Relaxed structures: Mo2SeTe3

Biaxial strain was applied to Mo2SeTe3 in the (001) plane. Positive strain is tensile. Indices refer to the conventional cell of the ordered crystal (Pm). The atoms and the rest of the lattice relaxed, so that the only stress is the imposed one.

Mo2SeTe3 (Pm), -1% biaxial strain in the (001) plane, relaxed in r2SCAN+D3(BJ) (VASP):
{"group": "Pm", "cell": {"a": 6.181, "b": 3.402, "c": 13.835, "beta": 90.08}, "sites": [["Mo", "1a", 0.2157, 0, 0.0012], ["Mo", "1a", 0.6525, 0, 0.4919], ["Mo", "1b", 0.2825, 0.5, 0.479], ["Mo", "1b", 0.8541, 0.5, 0.0154], ["Se", "1a", 0.3846, 0, 0.3536], ["Se", "1b", 0.8884, 0.5, 0.3939], ["Te", "1a", 0.0374, 0, 0.5979], ["Te", "1a", 0.6057, 0, 0.8998], ["Te", "1a", 0.9557, 0, 0.1589], ["Te", "1b", 0.113, 0.5, 0.8578], ["Te", "1b", 0.4643, 0.5, 0.1163], ["Te", "1b", 0.546, 0.5, 0.6343]]}

Mo2SeTe3 (Pm), -1% biaxial strain in the (001) plane, relaxed in rev-vdW-DF2 (VASP):
{"group": "Pm", "cell": {"a": 6.201, "b": 3.402, "c": 13.756, "beta": 90.06}, "sites": [["Mo", "1a", 0.215, 0, 0.9984], ["Mo", "1a", 0.6524, 0, 0.5086], ["Mo", "1b", 0.282, 0.5, 0.5218], ["Mo", "1b", 0.8546, 0.5, 0.9839], ["Se", "1a", 0.387, 0, 0.6492], ["Se", "1b", 0.8901, 0.5, 0.6073], ["Te", "1a", 0.0366, 0, 0.4015], ["Te", "1a", 0.6063, 0, 0.1007], ["Te", "1a", 0.9559, 0, 0.8381], ["Te", "1b", 0.1125, 0.5, 0.1441], ["Te", "1b", 0.4636, 0.5, 0.8823], ["Te", "1b", 0.5439, 0.5, 0.3641]]}

Mo2SeTe3 (Pm), -1% biaxial strain in the (001) plane, relaxed in LDA (CP2K):
{"group": "Pm", "cell": {"a": 6.137, "b": 3.383, "c": 13.519, "beta": 90.04}, "sites": [["Mo", "1a", 0.2129, 0, 0.9967], ["Mo", "1a", 0.6531, 0, 0.5109], ["Mo", "1b", 0.2827, 0.5, 0.5243], ["Mo", "1b", 0.8546, 0.5, 0.9818], ["Se", "1a", 0.388, 0, 0.652], ["Se", "1b", 0.8916, 0.5, 0.6083], ["Te", "1a", 0.0379, 0, 0.4032], ["Te", "1a", 0.6054, 0, 0.099], ["Te", "1a", 0.9543, 0, 0.8343], ["Te", "1b", 0.1119, 0.5, 0.1442], ["Te", "1b", 0.4625, 0.5, 0.8807], ["Te", "1b", 0.5451, 0.5, 0.3646]]}

Mo2SeTe3 (Pm), +1% biaxial strain in the (001) plane, relaxed in r2SCAN+D3(BJ) (VASP):
{"group": "Pm", "cell": {"a": 6.306, "b": 3.471, "c": 13.474, "beta": 90.38}, "sites": [["Mo", "1a", 0.2164, 0, 0.9973], ["Mo", "1a", 0.6511, 0, 0.5097], ["Mo", "1b", 0.2821, 0.5, 0.5223], ["Mo", "1b", 0.8555, 0.5, 0.9834], ["Se", "1a", 0.3858, 0, 0.6493], ["Se", "1b", 0.8887, 0.5, 0.6065], ["Te", "1a", 0.0348, 0, 0.4032], ["Te", "1a", 0.6098, 0, 0.0984], ["Te", "1a", 0.9533, 0, 0.838], ["Te", "1b", 0.117, 0.5, 0.1429], ["Te", "1b", 0.4624, 0.5, 0.8837], ["Te", "1b", 0.5431, 0.5, 0.3652]]}

Mo2SeTe3 (Pm), +1% biaxial strain in the (001) plane, relaxed in rev-vdW-DF2 (VASP):
{"group": "Pm", "cell": {"a": 6.326, "b": 3.471, "c": 13.404, "beta": 90.47}, "sites": [["Mo", "1a", 0.215, 0, 0.9982], ["Mo", "1a", 0.6518, 0, 0.5092], ["Mo", "1b", 0.2822, 0.5, 0.522], ["Mo", "1b", 0.8553, 0.5, 0.9836], ["Se", "1a", 0.3884, 0, 0.6511], ["Se", "1b", 0.891, 0.5, 0.6067], ["Te", "1a", 0.0349, 0, 0.402], ["Te", "1a", 0.6091, 0, 0.0997], ["Te", "1a", 0.953, 0, 0.836], ["Te", "1b", 0.1155, 0.5, 0.1459], ["Te", "1b", 0.4616, 0.5, 0.8832], ["Te", "1b", 0.5422, 0.5, 0.3625]]}

Mo2SeTe3 (Pm), +1% biaxial strain in the (001) plane, relaxed in LDA (CP2K):
{"group": "Pm", "cell": {"a": 6.261, "b": 3.451, "c": 13.201, "beta": 90.44}, "sites": [["Mo", "1a", 0.2136, 0, 0.9975], ["Mo", "1a", 0.6522, 0, 0.5104], ["Mo", "1b", 0.2824, 0.5, 0.5236], ["Mo", "1b", 0.8555, 0.5, 0.9824], ["Se", "1a", 0.389, 0, 0.6527], ["Se", "1b", 0.8918, 0.5, 0.607], ["Te", "1a", 0.0357, 0, 0.403], ["Te", "1a", 0.6089, 0, 0.0988], ["Te", "1a", 0.9524, 0, 0.8335], ["Te", "1b", 0.1151, 0.5, 0.1465], ["Te", "1b", 0.4607, 0.5, 0.8821], ["Te", "1b", 0.5427, 0.5, 0.3624]]}

Mo2SeTe3 (Pm), +2% biaxial strain in the (001) plane, relaxed in r2SCAN+D3(BJ) (VASP):
{"group": "Pm", "cell": {"a": 6.369, "b": 3.505, "c": 13.331, "beta": 90.52}, "sites": [["Mo", "1a", 0.2165, 0, 0.9979], ["Mo", "1a", 0.6507, 0, 0.5094], ["Mo", "1b", 0.2822, 0.5, 0.5217], ["Mo", "1b", 0.8561, 0.5, 0.9838], ["Se", "1a", 0.386, 0, 0.6493], ["Se", "1b", 0.8881, 0.5, 0.6059], ["Te", "1a", 0.0341, 0, 0.4031], ["Te", "1a", 0.6113, 0, 0.0983], ["Te", "1a", 0.9529, 0, 0.8378], ["Te", "1b", 0.1179, 0.5, 0.1441], ["Te", "1b", 0.4616, 0.5, 0.8846], ["Te", "1b", 0.5424, 0.5, 0.3641]]}

Mo2SeTe3 (Pm), +2% biaxial strain in the (001) plane, relaxed in rev-vdW-DF2 (VASP):
{"group": "Pm", "cell": {"a": 6.389, "b": 3.506, "c": 13.248, "beta": 90.66}, "sites": [["Mo", "1a", 0.215, 0, 0.9993], ["Mo", "1a", 0.6518, 0, 0.5083], ["Mo", "1b", 0.2825, 0.5, 0.5209], ["Mo", "1b", 0.8554, 0.5, 0.9845], ["Se", "1a", 0.3891, 0, 0.6508], ["Se", "1b", 0.8909, 0.5, 0.6057], ["Te", "1a", 0.0345, 0, 0.4014], ["Te", "1a", 0.6106, 0, 0.0999], ["Te", "1a", 0.9522, 0, 0.8362], ["Te", "1b", 0.1162, 0.5, 0.1477], ["Te", "1b", 0.4602, 0.5, 0.8844], ["Te", "1b", 0.5416, 0.5, 0.3608]]}

Mo2SeTe3 (Pm), +2% biaxial strain in the (001) plane, relaxed in LDA (CP2K):
{"group": "Pm", "cell": {"a": 6.323, "b": 3.485, "c": 13.032, "beta": 90.58}, "sites": [["Mo", "1a", 0.2143, 0, 0.9991], ["Mo", "1a", 0.6519, 0, 0.5091], ["Mo", "1b", 0.282, 0.5, 0.5222], ["Mo", "1b", 0.856, 0.5, 0.9837], ["Se", "1a", 0.3891, 0, 0.652], ["Se", "1b", 0.891, 0.5, 0.6058], ["Te", "1a", 0.0349, 0, 0.4021], ["Te", "1a", 0.6108, 0, 0.0995], ["Te", "1a", 0.9524, 0, 0.834], ["Te", "1b", 0.1161, 0.5, 0.1488], ["Te", "1b", 0.46, 0.5, 0.8834], ["Te", "1b", 0.5417, 0.5, 0.3602]]}

Mo2SeTe3 (Pm), +2% biaxial strain in the (001) plane, other dimensions held, relaxed in r2SCAN+D3(BJ) (VASP):
{"group": "Pm", "cell": {"a": 6.369, "b": 3.505, "c": 13.65, "beta": 90.16}, "sites": [["Mo", "1a", 0.2105, 0, 0.9963], ["Mo", "1a", 0.6567, 0, 0.5107], ["Mo", "1b", 0.2883, 0.5, 0.523], ["Mo", "1b", 0.8502, 0.5, 0.9825], ["Se", "1a", 0.3898, 0, 0.6478], ["Se", "1b", 0.8925, 0.5, 0.6056], ["Te", "1a", 0.0418, 0, 0.4063], ["Te", "1a", 0.6037, 0, 0.0952], ["Te", "1a", 0.9491, 0, 0.8396], ["Te", "1b", 0.1106, 0.5, 0.1394], ["Te", "1b", 0.4571, 0.5, 0.8851], ["Te", "1b", 0.5497, 0.5, 0.3686]]}

Mo2SeTe3 (Pm), +2% biaxial strain in the (001) plane, other dimensions held, relaxed in rev-vdW-DF2 (VASP):
{"group": "Pm", "cell": {"a": 6.389, "b": 3.506, "c": 13.564, "beta": 90.26}, "sites": [["Mo", "1a", 0.1964, 0, 0.9968], ["Mo", "1a", 0.6698, 0, 0.5104], ["Mo", "1b", 0.3008, 0.5, 0.523], ["Mo", "1b", 0.8375, 0.5, 0.9826], ["Se", "1a", 0.4044, 0, 0.6499], ["Se", "1b", 0.9078, 0.5, 0.6059], ["Te", "1a", 0.0544, 0, 0.4052], ["Te", "1a", 0.5903, 0, 0.0964], ["Te", "1a", 0.9363, 0, 0.8372], ["Te", "1b", 0.0974, 0.5, 0.1422], ["Te", "1b", 0.4438, 0.5, 0.8845], ["Te", "1b", 0.5611, 0.5, 0.366]]}

Mo2SeTe3 (Pm), +2% biaxial strain in the (001) plane, other dimensions held, relaxed in LDA (CP2K):
{"group": "Pm", "cell": {"a": 6.323, "b": 3.485, "c": 13.353, "beta": 90.25}, "sites": [["Mo", "1a", 0.2096, 0, 0.9961], ["Mo", "1a", 0.6561, 0, 0.5116], ["Mo", "1b", 0.2866, 0.5, 0.5247], ["Mo", "1b", 0.8519, 0.5, 0.9813], ["Se", "1a", 0.3915, 0, 0.6515], ["Se", "1b", 0.8941, 0.5, 0.6064], ["Te", "1a", 0.0407, 0, 0.4062], ["Te", "1a", 0.6048, 0, 0.0955], ["Te", "1a", 0.9497, 0, 0.8348], ["Te", "1b", 0.1109, 0.5, 0.1427], ["Te", "1b", 0.457, 0.5, 0.8831], ["Te", "1b", 0.5471, 0.5, 0.3661]]}
